Relaxed structures: Y2ZrN3

In Y2ZrN3, every N atom was replaced by P or As. Each began in the structure of Y2ZrN3, and the atoms and the lattice relaxed within its symmetry.

Y2ZrN3 (I4/mmm), relaxed in N12 (VASP):
{"group": "I4/mmm", "cell": {"a": 3.348, "c": 14.141}, "sites": [["N", "2b", 0, 0, 0.5], ["N", "4e", 0, 0, 0.1594], ["Y", "4e", 0, 0, 0.3354], ["Zr", "2a", 0, 0, 0]]}

Y2ZrN3 (I4/mmm), relaxed in LDA (ABINIT):
{"group": "I4/mmm", "cell": {"a": 3.334, "c": 14.092}, "sites": [["N", "2b", 0, 0, 0.5], ["N", "4e", 0, 0, 0.1594], ["Y", "4e", 0, 0, 0.3348], ["Zr", "2a", 0, 0, 0]]}

Y2ZrP3 (I4/mmm), relaxed in N12 (VASP):
{"group": "I4/mmm", "cell": {"a": 3.827, "c": 16.188}, "sites": [["P", "2b", 0, 0, 0.5], ["P", "4e", 0, 0, 0.1619], ["Y", "4e", 0, 0, 0.3336], ["Zr", "2a", 0, 0, 0]]}

Y2ZrAs3 (I4/mmm), relaxed in N12 (VASP):
{"group": "I4/mmm", "cell": {"a": 3.946, "c": 16.682}, "sites": [["As", "2b", 0, 0, 0.5], ["As", "4e", 0, 0, 0.1622], ["Y", "4e", 0, 0, 0.3333], ["Zr", "2a", 0, 0, 0]]}

Y2ZrAs3 (I4/mmm), relaxed in LDA (ABINIT):
{"group": "I4/mmm", "cell": {"a": 3.945, "c": 16.68}, "sites": [["As", "2b", 0, 0, 0.5], ["As", "4e", 0, 0, 0.1623], ["Y", "4e", 0, 0, 0.333], ["Zr", "2a", 0, 0, 0]]}
